Relaxed structures: RhIn3

Biaxial strain was applied to RhIn3 in the (110) plane. Positive strain is tensile. The atoms and the rest of the lattice relaxed, so that the only stress is the imposed one.

RhIn3 (P42/mnm), relaxed in r2SCAN (VASP):
{"group": "P4_2/mnm", "cell": {"a": 7.038, "c": 7.188}, "sites": [["In", "4c", 0, 0.5, 0], ["In", "8j", 0.151, 0.849, 0.2432], ["Rh", "4f", 0.1558, 0.1558, 0]]}

RhIn3 (P42/mnm), relaxed in PBEsol (VASP):
{"group": "P4_2/mnm", "cell": {"a": 6.989, "c": 7.116}, "sites": [["In", "4c", 0, 0.5, 0], ["In", "8j", 0.1517, 0.8483, 0.2448], ["Rh", "4f", 0.1533, 0.1533, 0]]}

RhIn3 (P42/mnm), +0.75% biaxial strain in the (110) plane, relaxed in r2SCAN (VASP):
{"group": "Cmmm", "cell": {"a": 9.904, "b": 10.027, "c": 7.241}, "sites": [["In", "4e", 0.25, 0.25, 0], ["In", "4f", 0.25, 0.25, 0.5], ["In", "8n", 0, 0.1505, 0.2436], ["In", "8o", 0.152, 0.5, 0.259], ["Rh", "4g", 0.1566, 0, 0], ["Rh", "4j", 0, 0.3439, 0.5]]}

RhIn3 (P42/mnm), +0.75% biaxial strain in the (110) plane, relaxed in PBEsol (VASP):
{"group": "Cmmm", "cell": {"a": 9.832, "b": 9.958, "c": 7.17}, "sites": [["In", "4e", 0.25, 0.25, 0], ["In", "4f", 0.25, 0.25, 0.5], ["In", "8n", 0, 0.1513, 0.2453], ["In", "8o", 0.1529, 0.5, 0.2575], ["Rh", "4g", 0.1539, 0, 0], ["Rh", "4j", 0, 0.3465, 0.5]]}

RhIn3 (P42/mnm), +1.5% biaxial strain in the (110) plane, relaxed in r2SCAN (VASP):
{"group": "Cmmm", "cell": {"a": 9.852, "b": 10.102, "c": 7.295}, "sites": [["In", "4e", 0.25, 0.25, 0], ["In", "4f", 0.25, 0.25, 0.5], ["In", "8n", 0, 0.15, 0.2439], ["In", "8o", 0.1532, 0.5, 0.2613], ["Rh", "4g", 0.1574, 0, 0], ["Rh", "4j", 0, 0.3438, 0.5]]}

RhIn3 (P42/mnm), +1.5% biaxial strain in the (110) plane, relaxed in PBEsol (VASP):
{"group": "Cmmm", "cell": {"a": 9.78, "b": 10.032, "c": 7.223}, "sites": [["In", "4e", 0.25, 0.25, 0], ["In", "4f", 0.25, 0.25, 0.5], ["In", "8n", 0, 0.1509, 0.2457], ["In", "8o", 0.1542, 0.5, 0.2598], ["Rh", "4g", 0.1546, 0, 0], ["Rh", "4j", 0, 0.3465, 0.5]]}

RhIn3 (P42/mnm), +2.25% biaxial strain in the (110) plane, relaxed in r2SCAN (VASP):
{"group": "Cmmm", "cell": {"a": 9.795, "b": 10.177, "c": 7.349}, "sites": [["In", "4e", 0.25, 0.25, 0], ["In", "4f", 0.25, 0.25, 0.5], ["In", "8n", 0, 0.1497, 0.2442], ["In", "8o", 0.1546, 0.5, 0.2636], ["Rh", "4g", 0.1583, 0, 0], ["Rh", "4j", 0, 0.344, 0.5]]}

RhIn3 (P42/mnm), +2.25% biaxial strain in the (110) plane, relaxed in PBEsol (VASP):
{"group": "Cmmm", "cell": {"a": 9.726, "b": 10.107, "c": 7.276}, "sites": [["In", "4e", 0.25, 0.25, 0], ["In", "4f", 0.25, 0.25, 0.5], ["In", "8n", 0, 0.1506, 0.2459], ["In", "8o", 0.1556, 0.5, 0.2621], ["Rh", "4g", 0.1553, 0, 0], ["Rh", "4j", 0, 0.3467, 0.5]]}

RhIn3 (P42/mnm), +2.25% biaxial strain in the (110) plane, other dimensions held, relaxed in r2SCAN (VASP):
{"group": "Cmmm", "cell": {"a": 9.953, "b": 10.177, "c": 7.349}, "sites": [["In", "4e", 0.25, 0.25, 0], ["In", "4f", 0.25, 0.25, 0.5], ["In", "8n", 0, 0.15, 0.2421], ["In", "8o", 0.1525, 0.5, 0.262], ["Rh", "4g", 0.1587, 0, 0], ["Rh", "4j", 0, 0.3422, 0.5]]}

RhIn3 (P42/mnm), +2.25% biaxial strain in the (110) plane, other dimensions held, relaxed in PBEsol (VASP):
{"group": "Cmmm", "cell": {"a": 9.884, "b": 10.107, "c": 7.276}, "sites": [["In", "4e", 0.25, 0.25, 0], ["In", "4f", 0.25, 0.25, 0.5], ["In", "8n", 0, 0.1509, 0.2439], ["In", "8o", 0.1537, 0.5, 0.2605], ["Rh", "4g", 0.1556, 0, 0], ["Rh", "4j", 0, 0.3453, 0.5]]}
